Relaxed structures: FeTeS

Films of FeTeS with (100) faces were cut to different thicknesses. Each has the bulk's composition, and bare surfaces. Indices refer to the conventional cell of the ordered crystal (Pmn21). The in-plane lattice was held at the bulk's, and all atoms relaxed.

FeTeS (Pmn21), relaxed in PBEsol (Quantum ESPRESSO):
{"group": "Pmn2_1", "cell": {"a": 3.615, "b": 4.801, "c": 5.783}, "sites": [["Fe", "2a", 0, 0.7847, 0.0043], ["S", "2a", 0, 0.9702, 0.3639], ["Te", "2a", 0, 0.5325, 0.6318]]}

The (100) surface of FeTeS (Pmn21), 3.6 Å film, relaxed in PBEsol (Quantum ESPRESSO) (doubtful):
6
Lattice="4.8014 0 0 0 5.7839 0 0 0 14.8067" pbc="T T F"
S 4.361 1.14 6.161
Te 2.755 4.727 6.369
Fe 4.031 2.809 7.381
Fe 0.77 5.701 7.426
Te 2.046 1.835 8.438
S 0.44 4.032 8.646

The (100) surface of FeTeS (Pmn21), 5.4 Å film, relaxed in PBEsol (Quantum ESPRESSO) (doubtful):
9
Lattice="4.8014 0 0 0 5.7839 0 0 0 16.6133" pbc="T T F"
Te 2.64 4.904 6.381
S 4.566 0.871 6.674
Fe 3.824 2.843 6.995
Te 2.039 2.1 8.307
S 0.233 3.841 8.307
Fe 1.022 5.741 8.307
Fe 3.824 2.843 9.618
S 4.566 0.871 9.939
Te 2.64 4.904 10.232

The (100) surface of FeTeS (Pmn21), 7.2 Å film, relaxed in PBEsol (Quantum ESPRESSO) (doubtful):
12
Lattice="4.8014 0 0 0 5.7839 0 0 0 18.42" pbc="T T F"
Te 2.581 4.906 6.301
S 4.569 0.89 6.679
Fe 3.82 2.866 6.848
Fe 0.99 5.75 8.27
Te 2.177 2.121 8.378
S 0.12 3.711 8.392
S 4.681 0.819 10.028
Te 2.625 5.013 10.042
Fe 3.811 2.858 10.15
Fe 0.982 5.758 11.572
S 0.233 3.782 11.741
Te 2.22 2.015 12.119

The (100) surface of FeTeS (Pmn21), 9.0 Å film, relaxed in PBEsol (Quantum ESPRESSO) (doubtful):
15
Lattice="4.8014 0 0 0 5.7839 0 0 0 20.2266" pbc="T T F"
Te 2.593 4.917 6.316
S 4.593 0.873 6.68
Fe 3.846 2.865 6.865
Te 2.175 2.114 8.34
Fe 1.013 5.735 8.304
S 0.126 3.738 8.402
S 4.678 0.77 10.113
Fe 3.816 2.881 10.113
Te 2.575 5.029 10.113
S 0.126 3.738 11.824
Te 2.175 2.114 11.886
Fe 1.013 5.735 11.922
Fe 3.846 2.865 13.361
S 4.593 0.873 13.546
Te 2.593 4.917 13.91
